Relaxed structures: TiSiC2

In TiSiC2, every Si atom was replaced by V or Sn. Each began in the structure of TiSiC2, and the atoms and the lattice relaxed within its symmetry.

TiVC2 (P-4m2), held on the lattice of TiSiC2, relaxed in PBEsol (VASP):
{"group": "P-4m2", "cell": {"a": 3.178, "c": 4.607}, "sites": [["C", "2g", 0, 0.5, 0.2325], ["Ti", "1d", 0, 0, 0.5], ["V", "1b", 0.5, 0.5, 0]]}
